Relaxed structures: Sc3In2N5

In Sc3In2N5, every Sc atom was replaced by Al or Y. Each began in the structure of Sc3In2N5, and the atoms and the lattice relaxed within its symmetry.

Al3In2N5 (Immm), unstable to distortion according to a learned potential, relaxed in r2SCAN:
{"group": "Immm", "cell": {"a": 3.033, "b": 4.38, "c": 15.307}, "sites": [["Al", "2a", 0, 0, 0], ["Al", "4i", 0, 0, 0.2022], ["In", "4i", 0, 0, 0.3961], ["N", "2d", 0, 0.5, 0], ["N", "4j", 0, 0.5, 0.2138], ["N", "4j", 0, 0.5, 0.4013]]}

Al3In2N5 (Immm), unstable to distortion according to a learned potential, relaxed in PBEsol:
{"group": "Immm", "cell": {"a": 3.035, "b": 4.376, "c": 15.308}, "sites": [["Al", "2a", 0, 0, 0], ["Al", "4i", 0, 0, 0.2018], ["In", "4i", 0, 0, 0.3959], ["N", "2d", 0, 0.5, 0], ["N", "4j", 0, 0.5, 0.2138], ["N", "4j", 0, 0.5, 0.4013]]}

Y3In2N5 (Immm), relaxed in r2SCAN:
{"group": "Immm", "cell": {"a": 3.406, "b": 4.837, "c": 16.894}, "sites": [["In", "4i", 0, 0, 0.3995], ["N", "2d", 0, 0.5, 0], ["N", "4j", 0, 0.5, 0.1996], ["N", "4j", 0, 0.5, 0.3999], ["Y", "2a", 0, 0, 0], ["Y", "4i", 0, 0, 0.1986]]}

Y3In2N5 (Immm), relaxed in PBEsol:
{"group": "Immm", "cell": {"a": 3.39, "b": 4.811, "c": 16.79}, "sites": [["In", "4i", 0, 0, 0.3992], ["N", "2d", 0, 0.5, 0], ["N", "4j", 0, 0.5, 0.2007], ["N", "4j", 0, 0.5, 0.4], ["Y", "2a", 0, 0, 0], ["Y", "4i", 0, 0, 0.1987]]}

Al3In2N5 (Immm), held on the lattice of Sc3In2N5, relaxed in r2SCAN:
{"group": "Immm", "cell": {"a": 3.231, "b": 4.581, "c": 16.076}, "sites": [["Al", "2a", 0, 0, 0], ["Al", "4i", 0, 0, 0.2065], ["In", "4i", 0, 0, 0.3987], ["N", "2d", 0, 0.5, 0], ["N", "4j", 0, 0.5, 0.2145], ["N", "4j", 0, 0.5, 0.4031]]}

Al3In2N5 (Immm), held on the lattice of Sc3In2N5, relaxed in PBEsol:
{"group": "Immm", "cell": {"a": 3.217, "b": 4.562, "c": 15.991}, "sites": [["Al", "2a", 0, 0, 0], ["Al", "4i", 0, 0, 0.2052], ["In", "4i", 0, 0, 0.3979], ["N", "2d", 0, 0.5, 0], ["N", "4j", 0, 0.5, 0.2141], ["N", "4j", 0, 0.5, 0.4025]]}
